Relaxed structures: RbO

Films of RbO were cut with (010) or (100) faces. Each has the bulk's composition, and bare surfaces. The in-plane lattice was held at the bulk's, and all atoms relaxed.

RbO (Immm), relaxed in PBE (CP2K):
{"group": "Immm", "cell": {"a": 4.275, "b": 6.085, "c": 7.226}, "sites": [["O", "4g", 0, 0.3736, 0], ["Rb", "4i", 0, 0, 0.2598]]}

The (010) surface of RbO (Immm), 11.9 Å film, relaxed in r2SCAN (VASP):
16
Lattice="7.0741 0 0 0 4.1859 0 0 0 23.3997" pbc="T T F"
O 0 0 6.564
Rb 1.649 2.093 7.172
Rb 5.425 2.093 7.172
O 0 0 8.083
O 3.537 2.093 9.377
Rb 1.816 0 10.219
Rb 5.258 0 10.219
O 3.537 2.093 10.898
O 0 0 12.502
Rb 1.721 2.093 13.18
Rb 5.353 2.093 13.18
O 0 0 14.022
O 3.537 2.093 15.317
Rb 1.888 0 16.228
Rb 5.186 0 16.228
O 3.537 2.093 16.836

The (010) surface of RbO (Immm), 11.9 Å film, relaxed in PBEsol (VASP):
16
Lattice="7.0205 0 0 0 4.1662 0 0 0 23.3997" pbc="T T F"
O 0 0 6.627
Rb 1.628 2.083 7.221
Rb 5.392 2.083 7.221
O 0 0 8.131
O 3.51 2.083 9.399
Rb 1.811 0 10.235
Rb 5.209 0 10.235
O 3.51 2.083 10.904
O 0 0 12.496
Rb 1.699 2.083 13.165
Rb 5.321 2.083 13.165
O 0 0 14.001
O 3.51 2.083 15.269
Rb 1.882 0 16.179
Rb 5.139 0 16.179
O 3.51 2.083 16.773

The (010) surface of RbO (Immm), 11.9 Å film, relaxed in PBE (CP2K):
16
Lattice="7.2262 0 0 0 4.2748 0 0 0 23.3997" pbc="T T F"
O 0 0 6.524
Rb 1.665 2.137 7.112
Rb 5.561 2.137 7.112
O 0 0 8.061
O 3.613 2.137 9.334
Rb 1.883 0 10.194
Rb 5.343 0 10.194
O 3.613 2.137 10.874
O 0 0 12.525
Rb 1.73 2.137 13.206
Rb 5.496 2.137 13.206
O 0 0 14.066
O 3.613 2.137 15.339
Rb 1.948 0 16.288
Rb 5.278 0 16.288
O 3.613 2.137 16.876

The (100) surface of RbO (Immm), 12.5 Å film, relaxed in r2SCAN (VASP):
24
Lattice="5.9946 0 0 0 7.0741 0 0 0 23.4153" pbc="T T F"
Rb 2.997 1.85 6.508
Rb 2.997 5.224 6.508
O 0.76 3.537 6.704
O 5.234 3.537 6.704
O 2.239 0 8.42
O 3.755 0 8.42
Rb 0 1.792 8.647
Rb 0 5.282 8.647
Rb 2.997 1.723 10.593
Rb 2.997 5.351 10.593
O 0.759 3.537 10.766
O 5.235 3.537 10.766
O 2.238 0 12.649
O 3.757 0 12.649
Rb 0 1.814 12.822
Rb 0 5.261 12.822
Rb 2.997 1.745 14.768
Rb 2.997 5.329 14.768
O 0.758 3.537 14.995
O 5.236 3.537 14.995
O 2.237 0 16.711
O 3.758 0 16.711
Rb 0 1.687 16.907
Rb 0 5.387 16.907

The (100) surface of RbO (Immm), 12.5 Å film, relaxed in PBEsol (VASP):
24
Lattice="5.9312 0 0 0 7.0205 0 0 0 23.4153" pbc="T T F"
Rb 2.966 1.835 6.535
Rb 2.966 5.185 6.535
O 0.751 3.51 6.722
O 5.18 3.51 6.722
O 2.215 0 8.431
O 3.717 0 8.431
Rb 0 1.786 8.655
Rb 0 5.235 8.655
Rb 2.966 1.701 10.601
Rb 2.966 5.319 10.601
O 0.752 3.51 10.766
O 5.179 3.51 10.766
O 2.214 0 12.65
O 3.717 0 12.65
Rb 0 1.809 12.814
Rb 0 5.212 12.814
Rb 2.966 1.725 14.76
Rb 2.966 5.296 14.76
O 0.751 3.51 14.984
O 5.18 3.51 14.984
O 2.214 0 16.694
O 3.717 0 16.694
Rb 0 1.675 16.88
Rb 0 5.345 16.88

The (100) surface of RbO (Immm), 12.5 Å film, relaxed in PBE (CP2K):
24
Lattice="6.0845 0 0 0 7.2262 0 0 0 23.4153" pbc="T T F"
Rb 3.042 1.875 6.391
Rb 3.042 5.351 6.391
O 0.768 3.613 6.598
O 5.317 3.613 6.598
O 2.274 0 8.343
O 3.81 0 8.343
Rb 0 1.853 8.567
Rb 0 5.374 8.567
Rb 3.042 1.731 10.579
Rb 3.042 5.495 10.579
O 0.769 3.613 10.735
O 5.315 3.613 10.735
O 2.273 0 12.68
O 3.812 0 12.68
Rb 0 1.882 12.836
Rb 0 5.344 12.836
Rb 3.042 1.76 14.848
Rb 3.042 5.466 14.848
O 0.768 3.613 15.072
O 5.316 3.613 15.072
O 2.274 0 16.818
O 3.81 0 16.818
Rb 0 1.738 17.025
Rb 0 5.488 17.025
